Relaxed structures: Pb3SSe2

In Pb3SSe2, a fraction x of the Se atoms was replaced by Te. Every composition used one cell of 12 atoms with 4 of these sites, and the atoms and the lattice relaxed.

Pb3SSe2 (I4/mmm), relaxed in HSE06 (our DFT code):
{"group": "I4/mmm", "cell": {"a": 4.319, "c": 18.316}, "sites": [["Pb", "2b", 0, 0, 0.5], ["Pb", "4e", 0, 0, 0.1629], ["S", "2a", 0, 0, 0], ["Se", "4e", 0, 0, 0.3332]]}

Pb3SSe2 (I4/mmm), relaxed in optB86b-vdW (VASP):
{"group": "I4/mmm", "cell": {"a": 4.304, "c": 18.255}, "sites": [["Pb", "2b", 0, 0, 0.5], ["Pb", "4e", 0, 0, 0.1629], ["S", "2a", 0, 0, 0], ["Se", "4e", 0, 0, 0.3329]]}

Pb6S2TeSe3 (Amm2), relaxed in PBEsol (our DFT code):
{"group": "Amm2", "cell": {"a": 6.112, "b": 6.112, "c": 18.28}, "sites": [["Pb", "2a", 0, 0, 0.1596], ["Pb", "2a", 0, 0, 0.4994], ["Pb", "2a", 0, 0, 0.834], ["Pb", "2b", 0.5, 0, 0.3435], ["Pb", "2b", 0.5, 0, 0.6622], ["Pb", "2b", 0.5, 0, 0.9952], ["S", "2a", 0, 0, 0.9995], ["S", "2b", 0.5, 0, 0.5025], ["Se", "2a", 0, 0, 0.3344], ["Se", "2a", 0, 0, 0.6674], ["Se", "2b", 0.5, 0, 0.8322], ["Te", "2b", 0.5, 0, 0.17]]}

Pb6S2TeSe3 (Amm2), relaxed in r2SCAN (our DFT code):
{"group": "Amm2", "cell": {"a": 6.186, "b": 6.187, "c": 18.612}, "sites": [["Pb", "2a", 0, 0, 0.155], ["Pb", "2a", 0, 0, 0.4973], ["Pb", "2a", 0, 0, 0.8301], ["Pb", "2b", 0.5, 0, 0.3427], ["Pb", "2b", 0.5, 0, 0.6593], ["Pb", "2b", 0.5, 0, 0.9942], ["S", "2a", 0, 0, 0.0017], ["S", "2b", 0.5, 0, 0.5037], ["Se", "2a", 0, 0, 0.3387], ["Se", "2a", 0, 0, 0.6696], ["Se", "2b", 0.5, 0, 0.8354], ["Te", "2b", 0.5, 0, 0.1722]]}

Pb6S2TeSe3 (Amm2), relaxed in optB86b-vdW (VASP):
{"group": "Amm2", "cell": {"a": 6.161, "b": 6.161, "c": 18.427}, "sites": [["Pb", "2a", 0, 0, 0.16], ["Pb", "2a", 0, 0, 0.4997], ["Pb", "2a", 0, 0, 0.8344], ["Pb", "2b", 0.5, 0, 0.3436], ["Pb", "2b", 0.5, 0, 0.6624], ["Pb", "2b", 0.5, 0, 0.9952], ["S", "2a", 0, 0, 0.9992], ["S", "2b", 0.5, 0, 0.5024], ["Se", "2a", 0, 0, 0.3342], ["Se", "2a", 0, 0, 0.6671], ["Se", "2b", 0.5, 0, 0.8321], ["Te", "2b", 0.5, 0, 0.1698]]}

Pb3STeSe (Cmcm), unstable to distortion according to a learned potential, relaxed in PBEsol (our DFT code):
{"group": "Cmcm", "cell": {"a": 6.183, "b": 18.417, "c": 6.177}, "sites": [["Pb", "4c", 0, 0.0849, 0.75], ["Pb", "4c", 0, 0.2454, 0.25], ["Pb", "4c", 0, 0.4041, 0.75], ["S", "4c", 0, 0.2468, 0.75], ["Se", "4c", 0, 0.0824, 0.25], ["Te", "4c", 0, 0.4192, 0.25]]}

Pb3STeSe (Cmcm), unstable to distortion according to a learned potential, relaxed in r2SCAN (our DFT code):
{"group": "Cmcm", "cell": {"a": 6.264, "b": 18.657, "c": 6.258}, "sites": [["Pb", "4c", 0, 0.0851, 0.75], ["Pb", "4c", 0, 0.2449, 0.25], ["Pb", "4c", 0, 0.4043, 0.75], ["S", "4c", 0, 0.2473, 0.75], ["Se", "4c", 0, 0.0828, 0.25], ["Te", "4c", 0, 0.4182, 0.25]]}

Pb3STeSe (Cmcm), unstable to distortion according to a learned potential, relaxed in optB86b-vdW (VASP):
{"group": "Cmcm", "cell": {"a": 6.233, "b": 18.576, "c": 6.227}, "sites": [["Pb", "4c", 0, 0.0849, 0.75], ["Pb", "4c", 0, 0.2454, 0.25], ["Pb", "4c", 0, 0.4039, 0.75], ["S", "4c", 0, 0.2466, 0.75], ["Se", "4c", 0, 0.0826, 0.25], ["Te", "4c", 0, 0.4193, 0.25]]}

Pb6S2Te3Se (Amm2), unstable to distortion according to a learned potential, relaxed in PBEsol (our DFT code):
{"group": "Amm2", "cell": {"a": 6.239, "b": 6.239, "c": 18.613}, "sites": [["Pb", "2a", 0, 0, 0.1578], ["Pb", "2a", 0, 0, 0.5004], ["Pb", "2a", 0, 0, 0.8469], ["Pb", "2b", 0.5, 0, 0.0056], ["Pb", "2b", 0.5, 0, 0.3399], ["Pb", "2b", 0.5, 0, 0.6573], ["S", "2a", 0, 0, 0.0009], ["S", "2b", 0.5, 0, 0.4976], ["Se", "2b", 0.5, 0, 0.165], ["Te", "2a", 0, 0, 0.3288], ["Te", "2a", 0, 0, 0.6699], ["Te", "2b", 0.5, 0, 0.8299]]}

Pb6S2Te3Se (Amm2), unstable to distortion according to a learned potential, relaxed in r2SCAN (our DFT code):
{"group": "Amm2", "cell": {"a": 6.319, "b": 6.318, "c": 19.02}, "sites": [["Pb", "2a", 0, 0, 0.1588], ["Pb", "2a", 0, 0, 0.5006], ["Pb", "2a", 0, 0, 0.8491], ["Pb", "2b", 0.5, 0, 0.0076], ["Pb", "2b", 0.5, 0, 0.3476], ["Pb", "2b", 0.5, 0, 0.6613], ["S", "2a", 0, 0, 0.9993], ["S", "2b", 0.5, 0, 0.4968], ["Se", "2b", 0.5, 0, 0.1595], ["Te", "2a", 0, 0, 0.3268], ["Te", "2a", 0, 0, 0.6652], ["Te", "2b", 0.5, 0, 0.8273]]}

Pb6S2Te3Se (Amm2), unstable to distortion according to a learned potential, relaxed in optB86b-vdW (VASP):
{"group": "Amm2", "cell": {"a": 6.291, "b": 6.291, "c": 18.767}, "sites": [["Pb", "2a", 0, 0, 0.153], ["Pb", "2a", 0, 0, 0.4996], ["Pb", "2a", 0, 0, 0.8423], ["Pb", "2b", 0.5, 0, 0.3435], ["Pb", "2b", 0.5, 0, 0.6616], ["Pb", "2b", 0.5, 0, 0.9948], ["S", "2a", 0, 0, 0.9987], ["S", "2b", 0.5, 0, 0.5022], ["Se", "2b", 0.5, 0, 0.8345], ["Te", "2a", 0, 0, 0.3297], ["Te", "2a", 0, 0, 0.6706], ["Te", "2b", 0.5, 0, 0.1695]]}

Pb3STe2 (I4/mmm), relaxed in HSE06 (our DFT code):
{"group": "I4/mmm", "cell": {"a": 4.505, "c": 18.972}, "sites": [["Pb", "2b", 0, 0, 0.5], ["Pb", "4e", 0, 0, 0.1555], ["S", "2a", 0, 0, 0], ["Te", "4e", 0, 0, 0.331]]}

Pb3STe2 (I4/mmm), relaxed in optB86b-vdW (VASP):
{"group": "I4/mmm", "cell": {"a": 4.489, "c": 18.924}, "sites": [["Pb", "2b", 0, 0, 0.5], ["Pb", "4e", 0, 0, 0.1554], ["S", "2a", 0, 0, 0], ["Te", "4e", 0, 0, 0.3302]]}
